Crystal record: Fe2Rh3Au2P (Pbam)

The starting structure is that of Rh5Ga2As (Pbam), with the Rh on one of its sites replaced by Fe, As replaced by P, and Ga replaced by Au.

Method
VASP relaxed the atoms and the lattice in PBE, with PBE PAW potentials (P, Fe_pv, Rh_pv, Au), a 520 eV cutoff, Gaussian smearing of 0.1 eV and 6×3×6 k-points along the computed cell's own vectors. The spins are collinear and spin–orbit coupling is left out, so no moment has an orbital part. An atom's moment is the part within a sphere round it, so the atoms' moments needn't add up to the cell's. In a test, such moments on V to Ni lay typically 0.2 to 0.4 μB from measured ordered moments. In a test, a search of spin orders like the one below ended with antiparallel spins for three in four known antiferromagnets, and with parallel ones for seven in eight ferromagnets.

Computing times, on virtual CPUs of a shared Intel Xeon server
Method | k-points | Work | Runs | Total CPU time
PBE (VASP) | 6×3×6 | 1 cell of 16 atoms, relaxed | 13 | 6.8 h
A total includes any relaxation, mostly from another method's geometry, and further runs for band edges, spin states, other properties or references, whose cells and meshes can differ.

A machine-learned potential finds that the relaxed structure, once disturbed, distorts and gains about 17 meV per atom or more. The PBE formation energy is against the pure elements, each relaxed by the same method, and has no fitted corrections. In a test on known compounds, such values lay typically 0.05 eV per atom from measured enthalpies, and over 0.18 in one case of ten. It doesn't show whether the crystal is stable against other compounds.

Results
Property | Method and value
Net spin moment of the 16-atom cell | PBE gives 13.72 μB
Formation energy | PBE gives −0.034 eV/atom
Volume | PBE gives 14.56 Å³ per atom

In PBE the state given has parallel spins, and no gap or one of under 0.1 eV. Its spins started with sizes of 3 μB on Fe. The crystal was first relaxed from a start with parallel spins, and two other patterns of signs were then tried at that geometry. The first state is the one given. The nearest other had antiparallel spins that cancel, and lay 28 meV per atom of Fe above it. An order that wasn't tried may lie lower. The relaxation kept the symmetry of the atoms and their starting spins. Any distortions of under 0.02 Å were then averaged out.

Structure
The crystal is orthorhombic, Pbam (No. 55), with a = 5.119 Å, b = 10.527 Å, c = 4.323 Å. These and the sites are of the conventional cell, and the computed one has 16 atoms.

Element | Site | Position | Spin moment in PBE (μB)
P | 2c | 0, 1/2, 0 | −0.05
Fe | 4h | 0.1457, 0.4117, 1/2 | 2.78
Rh | 4g | 0.4434, 0.2117, 0 | 0.41
Rh | 2a | 0, 0, 0 | 0.36
Au | 4h | 0.1336, 0.1520, 1/2 | 0.12